Relaxed structures: Sr4GeTeI2

In Sr4GeTeI2, every Te atom was replaced by S or Se. Each began in the structure of Sr4GeTeI2, and the atoms and the lattice relaxed within its symmetry.

Sr4GeTeI2 (P2/m), relaxed in AM05 (VASP):
{"group": "P2/m", "cell": {"a": 8.242, "b": 4.705, "c": 8.33, "beta": 109.21}, "sites": [["Ge", "1a", 0, 0, 0], ["I", "1f", 0, 0.5, 0.5], ["I", "1g", 0.5, 0, 0.5], ["Sr", "2m", 0.2386, 0, 0.7928], ["Sr", "2n", 0.2158, 0.5, 0.2039], ["Te", "1e", 0.5, 0.5, 0]]}

Sr4GeTeI2 (P2/m), relaxed in TM (VASP):
{"group": "P2/m", "cell": {"a": 8.221, "b": 4.696, "c": 8.25, "beta": 109.2}, "sites": [["Ge", "1a", 0, 0, 0], ["I", "1f", 0, 0.5, 0.5], ["I", "1g", 0.5, 0, 0.5], ["Sr", "2m", 0.2389, 0, 0.7896], ["Sr", "2n", 0.2165, 0.5, 0.2057], ["Te", "1e", 0.5, 0.5, 0]]}

Sr4GeTeI2 (P2/m), relaxed in PBE0 (our DFT code):
{"group": "P2/m", "cell": {"a": 8.315, "b": 4.749, "c": 8.392, "beta": 109.28}, "sites": [["Ge", "1a", 0, 0, 0], ["I", "1f", 0, 0.5, 0.5], ["I", "1g", 0.5, 0, 0.5], ["Sr", "2m", 0.2386, 0, 0.7942], ["Sr", "2n", 0.215, 0.5, 0.2027], ["Te", "1e", 0.5, 0.5, 0]]}

Sr4GeTeI2 (P2/m), relaxed in optB88-vdW (CP2K):
{"group": "P2/m", "cell": {"a": 8.272, "b": 4.744, "c": 8.369, "beta": 109.19}, "sites": [["Ge", "1a", 0, 0, 0], ["I", "1f", 0, 0.5, 0.5], ["I", "1g", 0.5, 0, 0.5], ["Sr", "2m", 0.2393, 0, 0.7915], ["Sr", "2n", 0.2173, 0.5, 0.2058], ["Te", "1e", 0.5, 0.5, 0]]}

Sr4GeSI2 (P2/m), relaxed in PBEsol (our DFT code):
{"group": "P2/m", "cell": {"a": 7.727, "b": 4.519, "c": 8.2, "beta": 108.7}, "sites": [["Ge", "1a", 0, 0, 0], ["I", "1f", 0, 0.5, 0.5], ["I", "1g", 0.5, 0, 0.5], ["S", "1e", 0.5, 0.5, 0], ["Sr", "2m", 0.2633, 0, 0.8022], ["Sr", "2n", 0.2311, 0.5, 0.2027]]}

Sr4GeSI2 (P2/m), relaxed in AM05 (VASP):
{"group": "P2/m", "cell": {"a": 7.787, "b": 4.566, "c": 8.293, "beta": 108.63}, "sites": [["Ge", "1a", 0, 0, 0], ["I", "1f", 0, 0.5, 0.5], ["I", "1g", 0.5, 0, 0.5], ["S", "1e", 0.5, 0.5, 0], ["Sr", "2m", 0.2627, 0, 0.8047], ["Sr", "2n", 0.2283, 0.5, 0.1997]]}

Sr4GeSI2 (P2/m), relaxed in TM (VASP):
{"group": "P2/m", "cell": {"a": 7.77, "b": 4.558, "c": 8.246, "beta": 108.73}, "sites": [["Ge", "1a", 0, 0, 0], ["I", "1f", 0, 0.5, 0.5], ["I", "1g", 0.5, 0, 0.5], ["S", "1e", 0.5, 0.5, 0], ["Sr", "2m", 0.2626, 0, 0.8023], ["Sr", "2n", 0.2296, 0.5, 0.2013]]}

Sr4GeSI2 (P2/m), relaxed in PBE0 (our DFT code):
{"group": "P2/m", "cell": {"a": 7.854, "b": 4.608, "c": 8.348, "beta": 108.63}, "sites": [["Ge", "1a", 0, 0, 0], ["I", "1f", 0, 0.5, 0.5], ["I", "1g", 0.5, 0, 0.5], ["S", "1e", 0.5, 0.5, 0], ["Sr", "2m", 0.2624, 0, 0.8055], ["Sr", "2n", 0.2271, 0.5, 0.1983]]}

Sr4GeSI2 (P2/m), relaxed in HSE06 (our DFT code):
{"group": "P2/m", "cell": {"a": 7.858, "b": 4.609, "c": 8.353, "beta": 108.63}, "sites": [["Ge", "1a", 0, 0, 0], ["I", "1f", 0, 0.5, 0.5], ["I", "1g", 0.5, 0, 0.5], ["S", "1e", 0.5, 0.5, 0], ["Sr", "2m", 0.2624, 0, 0.8055], ["Sr", "2n", 0.2272, 0.5, 0.1985]]}

Sr4GeSI2 (P2/m), relaxed in optB88-vdW (CP2K):
{"group": "P2/m", "cell": {"a": 7.868, "b": 4.612, "c": 8.329, "beta": 108.68}, "sites": [["Ge", "1a", 0, 0, 0], ["I", "1f", 0, 0.5, 0.5], ["I", "1g", 0.5, 0, 0.5], ["S", "1e", 0.5, 0.5, 0], ["Sr", "2m", 0.2616, 0, 0.8035], ["Sr", "2n", 0.2291, 0.5, 0.2008]]}

Sr4GeSeI2 (P2/m), relaxed in AM05 (VASP):
{"group": "P2/m", "cell": {"a": 7.945, "b": 4.618, "c": 8.3, "beta": 108.79}, "sites": [["Ge", "1a", 0, 0, 0], ["I", "1f", 0, 0.5, 0.5], ["I", "1g", 0.5, 0, 0.5], ["Se", "1e", 0.5, 0.5, 0], ["Sr", "2m", 0.2544, 0, 0.8002], ["Sr", "2n", 0.2232, 0.5, 0.2014]]}

Sr4GeSeI2 (P2/m), relaxed in TM (VASP):
{"group": "P2/m", "cell": {"a": 7.935, "b": 4.607, "c": 8.245, "beta": 108.92}, "sites": [["Ge", "1a", 0, 0, 0], ["I", "1f", 0, 0.5, 0.5], ["I", "1g", 0.5, 0, 0.5], ["Se", "1e", 0.5, 0.5, 0], ["Sr", "2m", 0.254, 0, 0.7978], ["Sr", "2n", 0.2245, 0.5, 0.2031]]}

Sr4GeSeI2 (P2/m), relaxed in PBE0 (our DFT code):
{"group": "P2/m", "cell": {"a": 8.013, "b": 4.661, "c": 8.358, "beta": 108.81}, "sites": [["Ge", "1a", 0, 0, 0], ["I", "1f", 0, 0.5, 0.5], ["I", "1g", 0.5, 0, 0.5], ["Se", "1e", 0.5, 0.5, 0], ["Sr", "2m", 0.2542, 0, 0.8013], ["Sr", "2n", 0.2221, 0.5, 0.2001]]}

Sr4GeSeI2 (P2/m), relaxed in HSE06 (our DFT code):
{"group": "P2/m", "cell": {"a": 8.016, "b": 4.662, "c": 8.363, "beta": 108.81}, "sites": [["Ge", "1a", 0, 0, 0], ["I", "1f", 0, 0.5, 0.5], ["I", "1g", 0.5, 0, 0.5], ["Se", "1e", 0.5, 0.5, 0], ["Sr", "2m", 0.2542, 0, 0.8013], ["Sr", "2n", 0.2222, 0.5, 0.2002]]}

Sr4GeSeI2 (P2/m), relaxed in optB88-vdW (CP2K):
{"group": "P2/m", "cell": {"a": 8.02, "b": 4.665, "c": 8.338, "beta": 108.86}, "sites": [["Ge", "1a", 0, 0, 0], ["I", "1f", 0, 0.5, 0.5], ["I", "1g", 0.5, 0, 0.5], ["Se", "1e", 0.5, 0.5, 0], ["Sr", "2m", 0.2534, 0, 0.799], ["Sr", "2n", 0.2242, 0.5, 0.2029]]}

Sr4GeSeI2 (P2/m), held on the lattice of Sr4GeTeI2, relaxed in r2SCAN (our DFT code):
{"group": "P2/m", "cell": {"a": 8.304, "b": 4.744, "c": 8.37, "beta": 109.25}, "sites": [["Ge", "1a", 0, 0, 0], ["I", "1f", 0, 0.5, 0.5], ["I", "1g", 0.5, 0, 0.5], ["Se", "1e", 0.5, 0.5, 0], ["Sr", "2m", 0.2525, 0, 0.8042], ["Sr", "2n", 0.2199, 0.5, 0.1998]]}

Sr4GeSeI2 (P2/m), held on the lattice of Sr4GeTeI2, relaxed in PBEsol (our DFT code):
{"group": "P2/m", "cell": {"a": 8.178, "b": 4.674, "c": 8.213, "beta": 109.24}, "sites": [["Ge", "1a", 0, 0, 0], ["I", "1f", 0, 0.5, 0.5], ["I", "1g", 0.5, 0, 0.5], ["Se", "1e", 0.5, 0.5, 0], ["Sr", "2m", 0.2533, 0, 0.8014], ["Sr", "2n", 0.2219, 0.5, 0.202]]}

Sr4GeSeI2 (P2/m), held on the lattice of Sr4GeTeI2, relaxed in AM05 (VASP):
{"group": "P2/m", "cell": {"a": 8.242, "b": 4.705, "c": 8.33, "beta": 109.21}, "sites": [["Ge", "1a", 0, 0, 0], ["I", "1f", 0, 0.5, 0.5], ["I", "1g", 0.5, 0, 0.5], ["Se", "1e", 0.5, 0.5, 0], ["Sr", "2m", 0.2529, 0, 0.8043], ["Sr", "2n", 0.2203, 0.5, 0.2001]]}

Sr4GeSeI2 (P2/m), held on the lattice of Sr4GeTeI2, relaxed in TM (VASP):
{"group": "P2/m", "cell": {"a": 8.222, "b": 4.696, "c": 8.25, "beta": 109.19}, "sites": [["Ge", "1a", 0, 0, 0], ["I", "1f", 0, 0.5, 0.5], ["I", "1g", 0.5, 0, 0.5], ["Se", "1e", 0.5, 0.5, 0], ["Sr", "2m", 0.2529, 0, 0.801], ["Sr", "2n", 0.2214, 0.5, 0.2014]]}

Sr4GeSeI2 (P2/m), held on the lattice of Sr4GeTeI2, relaxed in PBE0 (our DFT code):
{"group": "P2/m", "cell": {"a": 8.316, "b": 4.748, "c": 8.395, "beta": 109.26}, "sites": [["Ge", "1a", 0, 0, 0], ["I", "1f", 0, 0.5, 0.5], ["I", "1g", 0.5, 0, 0.5], ["Se", "1e", 0.5, 0.5, 0], ["Sr", "2m", 0.2527, 0, 0.8055], ["Sr", "2n", 0.2192, 0.5, 0.199]]}

Sr4GeSeI2 (P2/m), held on the lattice of Sr4GeTeI2, relaxed in HSE06 (our DFT code):
{"group": "P2/m", "cell": {"a": 8.317, "b": 4.75, "c": 8.401, "beta": 109.25}, "sites": [["Ge", "1a", 0, 0, 0], ["I", "1f", 0, 0.5, 0.5], ["I", "1g", 0.5, 0, 0.5], ["Se", "1e", 0.5, 0.5, 0], ["Sr", "2m", 0.2528, 0, 0.8054], ["Sr", "2n", 0.2194, 0.5, 0.1991]]}

Sr4GeSeI2 (P2/m), held on the lattice of Sr4GeTeI2, relaxed in optB88-vdW (CP2K):
{"group": "P2/m", "cell": {"a": 8.273, "b": 4.744, "c": 8.369, "beta": 109.18}, "sites": [["Ge", "1a", 0, 0, 0], ["I", "1f", 0, 0.5, 0.5], ["I", "1g", 0.5, 0, 0.5], ["Se", "1e", 0.5, 0.5, 0], ["Sr", "2m", 0.2523, 0, 0.8018], ["Sr", "2n", 0.2223, 0.5, 0.2018]]}
